Fe4CoGeC2 (I4/mcm)

The starting structure is that of Co5B2P (I4/mcm), with the Co on one of its sites replaced by Fe, P replaced by Ge, and B replaced by C.

VASP relaxed the atoms and the lattice in PBE, with PBE PAW potentials (C, Fe_pv, Co, Ge_d), a 520 eV cutoff, Gaussian smearing of 0.1 eV and 7×7×7 k-points along the computed cell's own vectors. The spins are collinear and spin–orbit coupling is left out, so no moment has an orbital part. An atom's moment is the part within a sphere round it, so the atoms' moments needn't add up to the cell's. In a test, such moments on V to Ni lay typically 0.2 to 0.4 μB from measured ordered moments. In a test, a search of spin orders like the one below ended with antiparallel spins for three in four known antiferromagnets, and with parallel ones for seven in eight ferromagnets.

Computing times, on virtual CPUs of a shared Intel Xeon server
Method | k-points | Work | Runs | Total CPU time
PBE (VASP) | 7×7×7 | 1 cell of 16 atoms, relaxed | 5 | 26 h
A total includes any relaxation, mostly from another method's geometry, and further runs for band edges, spin states, other properties or references, whose cells and meshes can differ.

The PBE formation energy is against the pure elements, each relaxed by the same method, and has no fitted corrections. In a test on known compounds, such values lay typically 0.05 eV per atom from measured enthalpies, and over 0.18 in one case of ten.

The crystal is tetragonal, I4/mcm (No. 140), with a = 5.592 Å, c = 9.883 Å. These and the sites are of the conventional cell, and the computed one has 16 atoms.

Element | Site | Position | Spin moment in PBE (μB)
C | 8h | 0.1535, 0.3465, 0 | −0.07
Fe | 16l | 0.3481, 0.1519, 0.1258 | 1.20
Co | 4c | 0, 0, 0 | 0.37
Ge | 4a | 0, 0, 1/4 | −0.08

Net spin moment of the 16-atom cell: PBE gives 9.64 μB
Formation energy: PBE gives 0.213 eV/atom
Volume: PBE gives 9.66 Å³ per atom

In PBE the state given has parallel spins, and no gap or one of under 0.1 eV. Its spins started with sizes of 3 μB on Fe and 2.5 μB on Co. The crystal was first relaxed from a start with parallel spins, and two other patterns of signs were then tried at that geometry. The first state is the one given. The nearest other had antiparallel spins that don't cancel, with a net moment of 2.72 μB for this cell, and lay 57 meV per atom of Co or Fe above it. An order that wasn't tried may lie lower. The relaxation kept the symmetry of the atoms and their starting spins. Any distortions of under 0.02 Å were then averaged out.

As the formation energy is positive, the crystal is unstable against its elements in this method.